Relaxed structures: SiGe

Biaxial strain was applied to SiGe in the (10-10) plane. Positive strain is tensile. The atoms and the rest of the lattice relaxed, so that the only stress is the imposed one.

SiGe (P-6m2), relaxed in WC (GPAW):
{"group": "P-6m2", "cell": {"a": 3.915, "c": 6.454}, "sites": [["Ge", "2h", "1/3", "2/3", 0.3087], ["Si", "2g", 0, 0, 0.1831]]}

SiGe (P-6m2), relaxed in BLYP (SIESTA):
{"group": "P-6m2", "cell": {"a": 4.041, "c": 6.657}, "sites": [["Ge", "2h", "1/3", "2/3", 0.308], ["Si", "2g", 0, 0, 0.1826]]}

SiGe (P-6m2), -1.2% biaxial strain in the (10-10) plane, relaxed in r2SCAN (VASP):
{"group": "Amm2", "cell": {"a": 6.373, "b": 3.859, "c": 6.799}, "sites": [["Ge", "4c", 0.3084, 0, 0.3325], ["Si", "4c", 0.1839, 0, 0.0008]]}

SiGe (P-6m2), -1.2% biaxial strain in the (10-10) plane, relaxed in PBEsol (Quantum ESPRESSO):
{"group": "Amm2", "cell": {"a": 6.362, "b": 3.856, "c": 6.798}, "sites": [["Ge", "4c", 0.3082, 0, 0.3324], ["Si", "4c", 0.184, 0, 0.0009]]}

SiGe (P-6m2), -1.2% biaxial strain in the (10-10) plane, relaxed in WC (GPAW):
{"group": "Amm2", "cell": {"a": 6.377, "b": 3.868, "c": 6.82}, "sites": [["Ge", "4c", 0.3082, 0, 0.3324], ["Si", "4c", 0.1837, 0, 0.0009]]}

SiGe (P-6m2), -1.2% biaxial strain in the (10-10) plane, relaxed in BLYP (SIESTA):
{"group": "Amm2", "cell": {"a": 6.577, "b": 3.992, "c": 7.023}, "sites": [["Ge", "4c", 0.3076, 0, 0.3327], ["Si", "4c", 0.1831, 0, 0.0007]]}

SiGe (P-6m2), -2.4% biaxial strain in the (10-10) plane, relaxed in r2SCAN (VASP):
{"group": "Amm2", "cell": {"a": 6.296, "b": 3.812, "c": 6.837}, "sites": [["Ge", "4c", 0.3078, 0, 0.3316], ["Si", "4c", 0.1846, 0, 0.0017]]}

SiGe (P-6m2), -2.4% biaxial strain in the (10-10) plane, relaxed in PBEsol (Quantum ESPRESSO):
{"group": "Amm2", "cell": {"a": 6.285, "b": 3.809, "c": 6.844}, "sites": [["Ge", "4c", 0.3076, 0, 0.3314], ["Si", "4c", 0.1848, 0, 0.002]]}

SiGe (P-6m2), -2.4% biaxial strain in the (10-10) plane, relaxed in WC (GPAW):
{"group": "Amm2", "cell": {"a": 6.299, "b": 3.821, "c": 6.868}, "sites": [["Ge", "4c", 0.3075, 0, 0.3313], ["Si", "4c", 0.1845, 0, 0.002]]}

SiGe (P-6m2), -2.4% biaxial strain in the (10-10) plane, relaxed in BLYP (SIESTA):
{"group": "Amm2", "cell": {"a": 6.497, "b": 3.944, "c": 7.052}, "sites": [["Ge", "4c", 0.3074, 0, 0.3319], ["Si", "4c", 0.1837, 0, 0.0014]]}

SiGe (P-6m2), -3.6% biaxial strain in the (10-10) plane, relaxed in r2SCAN (VASP):
{"group": "Amm2", "cell": {"a": 6.218, "b": 3.765, "c": 6.88}, "sites": [["Ge", "4c", 0.3072, 0, 0.3306], ["Si", "4c", 0.1853, 0, 0.0028]]}

SiGe (P-6m2), -3.6% biaxial strain in the (10-10) plane, relaxed in PBEsol (Quantum ESPRESSO):
{"group": "Amm2", "cell": {"a": 6.207, "b": 3.762, "c": 6.894}, "sites": [["Ge", "4c", 0.3068, 0, 0.3302], ["Si", "4c", 0.1856, 0, 0.0031]]}

SiGe (P-6m2), -3.6% biaxial strain in the (10-10) plane, relaxed in WC (GPAW):
{"group": "Amm2", "cell": {"a": 6.222, "b": 3.774, "c": 6.92}, "sites": [["Ge", "4c", 0.3067, 0, 0.3302], ["Si", "4c", 0.1853, 0, 0.0031]]}

SiGe (P-6m2), -3.6% biaxial strain in the (10-10) plane, relaxed in rSCAN (GPAW):
{"group": "Amm2", "cell": {"a": 6.225, "b": 3.771, "c": 6.893}, "sites": [["Ge", "4c", 0.3073, 0, 0.3306], ["Si", "4c", 0.1851, 0, 0.0028]]}

SiGe (P-6m2), -3.6% biaxial strain in the (10-10) plane, relaxed in BLYP (SIESTA):
{"group": "Amm2", "cell": {"a": 6.417, "b": 3.895, "c": 7.087}, "sites": [["Ge", "4c", 0.3068, 0, 0.3311], ["Si", "4c", 0.1845, 0, 0.0022]]}

SiGe (P-6m2), -3.6% biaxial strain in the (10-10) plane, other dimensions held, relaxed in r2SCAN (VASP):
{"group": "Amm2", "cell": {"a": 6.218, "b": 3.765, "c": 6.765}, "sites": [["Ge", "4c", 0.3079, 0, 0.3314], ["Si", "4c", 0.1848, 0, 0.0019]]}

SiGe (P-6m2), -3.6% biaxial strain in the (10-10) plane, other dimensions held, relaxed in PBEsol (Quantum ESPRESSO):
{"group": "Amm2", "cell": {"a": 6.207, "b": 3.762, "c": 6.76}, "sites": [["Ge", "4c", 0.3076, 0, 0.3312], ["Si", "4c", 0.185, 0, 0.0021]]}

SiGe (P-6m2), -3.6% biaxial strain in the (10-10) plane, other dimensions held, relaxed in WC (GPAW):
{"group": "Amm2", "cell": {"a": 6.222, "b": 3.774, "c": 6.78}, "sites": [["Ge", "4c", 0.3076, 0, 0.3312], ["Si", "4c", 0.1846, 0, 0.0021]]}

SiGe (P-6m2), -3.6% biaxial strain in the (10-10) plane, other dimensions held, relaxed in BLYP (SIESTA):
{"group": "Amm2", "cell": {"a": 6.417, "b": 3.895, "c": 6.998}, "sites": [["Ge", "4c", 0.3072, 0, 0.3316], ["Si", "4c", 0.1841, 0, 0.0017]]}
